Orthorhombic V7WCN5 from first principles

This crystal was modelled from Nb7WCN5 (Amm2; itself made from Nb4N3 by substitution) by replacing Nb by V.

Method
PBE: plane-wave DFT (GPAW), gave the structure
SevenNet-l3i5: machine-learned potential, relaxed for itself

Computing times, on virtual CPUs of a shared server
Method | k-points | One run
PBE (GPAW) | 5×7×7 | 4.6 min on 8 CPUs
r2SCAN (VASP) | 5×7×7 | not given
SevenNet-l3i5 | n/a | 1.1 s on 1 CPU
One run is the wall time to compute the 14-atom cell from scratch, at fixed geometry with those k-points, plus any analysis of its bands, orbitals and charges, which differs between methods.

The density of states is a broadened average over interpolated bands, and can be 20% or more from the value at the Fermi level itself. The formation energy's elemental references include diamond-cubic C.

Structure
The crystal is orthorhombic (Amm2). Its primitive cell in extended XYZ format, in Å:
14
Lattice="5.8701 0 0 0 2.9149 4.0887 0 -2.9149 4.0887" pbc="T T T"
C 2.935 0 4.085
N 1.498 1.439 6.13
N 1.498 -1.439 6.13
N 0 0 0.002
N 4.372 -1.439 6.13
N 4.372 1.439 6.13
V 1.375 -1.363 4.083
V 0 0 6.054
V 1.375 1.363 4.083
V 4.496 1.363 4.083
V 2.935 0 5.983
V 2.935 0 2.189
V 4.496 -1.363 4.083
W 0 0 2.164

Properties
Method | Formation energy (eV/atom) | Volume per atom (Å³) | Density of states within 0.4 eV of E_F (states/eV per atom)
PBE | −0.770 | 9.99 | 0.57
SevenNet-l3i5 | −0.789 | 9.99 | n/a

It has no band gap in PBE, and the states at the Fermi level are mainly V d.

Stability
At 0 K, SevenNet-l3i5 finds it unstable, with imaginary vibration at the zone centre (down to 102i cm⁻¹).